Relaxed structures: TaWV2S8

Biaxial strain was applied to TaWV2S8 in the (010) plane. Positive strain is tensile. Indices refer to the conventional cell of the ordered crystal (Pmm2). The atoms and the rest of the lattice relaxed, so that the only stress is the imposed one.

TaWV2S8 (Pmm2), spin-polarized, relaxed in HSE06+D3(BJ):
{"group": "Pmm2", "cell": {"a": 3.165, "b": 11.757, "c": 5.489}, "sites": [["S", "2g", 0, 0.1322, 0.841], ["S", "2g", 0, 0.3726, 0.1737], ["S", "2h", 0.5, 0.1283, 0.3254], ["S", "2h", 0.5, 0.3728, 0.6618], ["Ta", "1c", 0.5, 0, 0.6651], ["V", "1a", 0, 0, 0.1664], ["V", "1d", 0.5, 0.5, 0.3248], ["W", "1b", 0, 0.5, 0.8398]]}

TaWV2S8 (Pmm2), +0.8% biaxial strain in the (010) plane, spin-polarized, relaxed in r2SCAN+D3(BJ):
{"group": "Pmm2", "cell": {"a": 3.241, "b": 12.113, "c": 5.62}, "sites": [["S", "2g", 0, 0.1274, 0.84], ["S", "2g", 0, 0.3771, 0.172], ["S", "2h", 0.5, 0.1244, 0.3266], ["S", "2h", 0.5, 0.3769, 0.6632], ["Ta", "1c", 0.5, 0, 0.6647], ["V", "1a", 0, 0, 0.167], ["V", "1d", 0.5, 0.5, 0.3262], ["W", "1b", 0, 0.5, 0.8386]]}

TaWV2S8 (Pmm2), +0.8% biaxial strain in the (010) plane, spin-polarized, relaxed in rVV10:
{"group": "Pmm2", "cell": {"a": 3.285, "b": 12.158, "c": 5.693}, "sites": [["S", "2g", 0, 0.1284, 0.8411], ["S", "2g", 0, 0.3768, 0.1724], ["S", "2h", 0.5, 0.1252, 0.3259], ["S", "2h", 0.5, 0.3755, 0.6618], ["Ta", "1c", 0.5, 0, 0.6651], ["V", "1a", 0, 0, 0.1665], ["V", "1d", 0.5, 0.5, 0.3292], ["W", "1b", 0, 0.5, 0.8368]]}

TaWV2S8 (Pmm2), +0.8% biaxial strain in the (010) plane, spin-polarized, relaxed in HSE06+D3(BJ):
{"group": "Pmm2", "cell": {"a": 3.19, "b": 11.734, "c": 5.533}, "sites": [["S", "2g", 0, 0.1318, 0.8406], ["S", "2g", 0, 0.3729, 0.1732], ["S", "2h", 0.5, 0.128, 0.326], ["S", "2h", 0.5, 0.3731, 0.6622], ["Ta", "1c", 0.5, 0, 0.6651], ["V", "1a", 0, 0, 0.1666], ["V", "1d", 0.5, 0.5, 0.3246], ["W", "1b", 0, 0.5, 0.8397]]}

TaWV2S8 (Pmm2), +1.6% biaxial strain in the (010) plane, spin-polarized, relaxed in r2SCAN+D3(BJ):
{"group": "Pmm2", "cell": {"a": 3.267, "b": 12.083, "c": 5.664}, "sites": [["S", "2g", 0, 0.1271, 0.8397], ["S", "2g", 0, 0.3774, 0.1713], ["S", "2h", 0.5, 0.1242, 0.3273], ["S", "2h", 0.5, 0.3772, 0.6635], ["Ta", "1c", 0.5, 0, 0.6648], ["V", "1a", 0, 0, 0.1673], ["V", "1d", 0.5, 0.5, 0.3261], ["W", "1b", 0, 0.5, 0.8381]]}

TaWV2S8 (Pmm2), +1.6% biaxial strain in the (010) plane, spin-polarized, relaxed in rVV10:
{"group": "Pmm2", "cell": {"a": 3.312, "b": 12.122, "c": 5.738}, "sites": [["S", "2g", 0, 0.1282, 0.841], ["S", "2g", 0, 0.3771, 0.1718], ["S", "2h", 0.5, 0.1251, 0.3265], ["S", "2h", 0.5, 0.3758, 0.662], ["Ta", "1c", 0.5, 0, 0.6652], ["V", "1a", 0, 0, 0.1668], ["V", "1d", 0.5, 0.5, 0.3291], ["W", "1b", 0, 0.5, 0.8364]]}

TaWV2S8 (Pmm2), +1.6% biaxial strain in the (010) plane, spin-polarized, relaxed in HSE06+D3(BJ):
{"group": "Pmm2", "cell": {"a": 3.215, "b": 11.712, "c": 5.577}, "sites": [["S", "2g", 0, 0.1314, 0.8402], ["S", "2g", 0, 0.3733, 0.1725], ["S", "2h", 0.5, 0.1278, 0.3266], ["S", "2h", 0.5, 0.3734, 0.6628], ["Ta", "1c", 0.5, 0, 0.665], ["V", "1a", 0, 0, 0.1667], ["V", "1d", 0.5, 0.5, 0.3244], ["W", "1b", 0, 0.5, 0.8397]]}

TaWV2S8 (Pmm2), +2.4% biaxial strain in the (010) plane, spin-polarized, relaxed in r2SCAN+D3(BJ):
{"group": "Pmm2", "cell": {"a": 3.293, "b": 12.054, "c": 5.709}, "sites": [["S", "2g", 0, 0.1268, 0.8394], ["S", "2g", 0, 0.3778, 0.1706], ["S", "2h", 0.5, 0.124, 0.328], ["S", "2h", 0.5, 0.3774, 0.6639], ["Ta", "1c", 0.5, 0, 0.6648], ["V", "1a", 0, 0, 0.1676], ["V", "1d", 0.5, 0.5, 0.3261], ["W", "1b", 0, 0.5, 0.8376]]}

TaWV2S8 (Pmm2), +2.4% biaxial strain in the (010) plane, spin-polarized, relaxed in rVV10:
{"group": "Pmm2", "cell": {"a": 3.338, "b": 12.079, "c": 5.783}, "sites": [["S", "2g", 0, 0.1281, 0.8407], ["S", "2g", 0, 0.3773, 0.1712], ["S", "2h", 0.5, 0.125, 0.3272], ["S", "2h", 0.5, 0.3759, 0.6622], ["Ta", "1c", 0.5, 0, 0.6655], ["V", "1a", 0, 0, 0.1668], ["V", "1d", 0.5, 0.5, 0.329], ["W", "1b", 0, 0.5, 0.8361]]}

TaWV2S8 (Pmm2), +2.4% biaxial strain in the (010) plane, spin-polarized, relaxed in HSE06+D3(BJ):
{"group": "Pmm2", "cell": {"a": 3.241, "b": 11.689, "c": 5.621}, "sites": [["S", "2g", 0, 0.1311, 0.8397], ["S", "2g", 0, 0.3736, 0.1719], ["S", "2h", 0.5, 0.1275, 0.3272], ["S", "2h", 0.5, 0.3737, 0.6635], ["Ta", "1c", 0.5, 0, 0.6649], ["V", "1a", 0, 0, 0.1666], ["V", "1d", 0.5, 0.5, 0.3244], ["W", "1b", 0, 0.5, 0.8396]]}

TaWV2S8 (Pmm2), +2.4% biaxial strain in the (010) plane, other dimensions held, spin-polarized, relaxed in r2SCAN+D3(BJ):
{"group": "Pmm2", "cell": {"a": 3.293, "b": 12.142, "c": 5.709}, "sites": [["S", "2g", 0, 0.126, 0.8392], ["S", "2g", 0, 0.3785, 0.1707], ["S", "2h", 0.5, 0.1232, 0.3279], ["S", "2h", 0.5, 0.3782, 0.6641], ["Ta", "1c", 0.5, 0, 0.6646], ["V", "1a", 0, 0, 0.1674], ["V", "1d", 0.5, 0.5, 0.3262], ["W", "1b", 0, 0.5, 0.8378]]}

TaWV2S8 (Pmm2), +2.4% biaxial strain in the (010) plane, other dimensions held, spin-polarized, relaxed in rVV10:
{"group": "Pmm2", "cell": {"a": 3.338, "b": 12.198, "c": 5.783}, "sites": [["S", "2g", 0, 0.1269, 0.8407], ["S", "2g", 0, 0.3783, 0.1712], ["S", "2h", 0.5, 0.1239, 0.3271], ["S", "2h", 0.5, 0.377, 0.6623], ["Ta", "1c", 0.5, 0, 0.6653], ["V", "1a", 0, 0, 0.1669], ["V", "1d", 0.5, 0.5, 0.3289], ["W", "1b", 0, 0.5, 0.8362]]}

TaWV2S8 (Pmm2), +2.4% biaxial strain in the (010) plane, other dimensions held, spin-polarized, relaxed in HSE06+D3(BJ):
{"group": "Pmm2", "cell": {"a": 3.241, "b": 11.752, "c": 5.621}, "sites": [["S", "2g", 0, 0.1305, 0.8398], ["S", "2g", 0, 0.3741, 0.1716], ["S", "2h", 0.5, 0.1269, 0.3275], ["S", "2h", 0.5, 0.3743, 0.6633], ["Ta", "1c", 0.5, 0, 0.6651], ["V", "1a", 0, 0, 0.1669], ["V", "1d", 0.5, 0.5, 0.324], ["W", "1b", 0, 0.5, 0.8395]]}
